Tetragonal ZrMoRu2 from first principles

The starting structure is that of TaRu (Pm-3m), with Ta replaced by equal parts of Zr and Mo in one ordered arrangement.

VASP relaxed the cell in PBE, with PBE PAW potentials (Zr_sv, Mo_sv, Ru_pv), a 500 eV cutoff, Gaussian smearing of 0.1 eV. That geometry also served for r2SCAN (Quantum ESPRESSO). A copy was also relaxed with the machine-learned potential MACE-MPA-0.

Computing times, on virtual CPUs of a shared server
Method | k-points | One run
PBE (VASP) | 13×13×6 | not given
r2SCAN (Quantum ESPRESSO) | 13×13×6 | 3.7 min on 2 CPUs
MACE-MPA-0 | n/a | under 1 s on 1 CPU
One run is the wall time to compute the 4-atom cell from scratch, at fixed geometry with those k-points, plus any analysis of its bands, orbitals and charges, which differs between methods.

A machine-learned potential finds that this structure, once disturbed, distorts and gains at least 31 meV per atom. The density of states is a broadened average over interpolated bands, and can be 20% or more from the value at the Fermi level itself. The Fermi velocity is from interpolated bands, which at times puts it 10 to 20% too low.

The crystal is tetragonal (P4/mmm). Its primitive cell in fractional coordinates:
a, b, c = 3.041, 3.041, 7.063 Å; α, β, γ = 90°, 90°, 90°
Zr 0.5 0.5 0
Mo 0.5 0.5 0.5
Ru 0 0 0.7229
Ru 0 0 0.2771

At 0 K, MACE-MPA-0 finds it unstable, with imaginary vibration in a supercell of 64 atoms (down to 50i cm⁻¹).

Formation energy (eV/atom): PBE gives −0.125, MACE-MPA-0 gives −0.123
Volume per atom (Å³): PBE gives 16.33, MACE-MPA-0 gives 16.49
Bulk modulus (GPa): MACE-MPA-0 gives 196
Density of states at E_F (states/eV per atom): PBE gives 1.25, r2SCAN gives 1.12
Mean Fermi velocity (10⁵ m/s): PBE gives 3.0, r2SCAN gives 3.3

It has no band gap in PBE, and the states at the Fermi level are mainly Ru d and Mo d.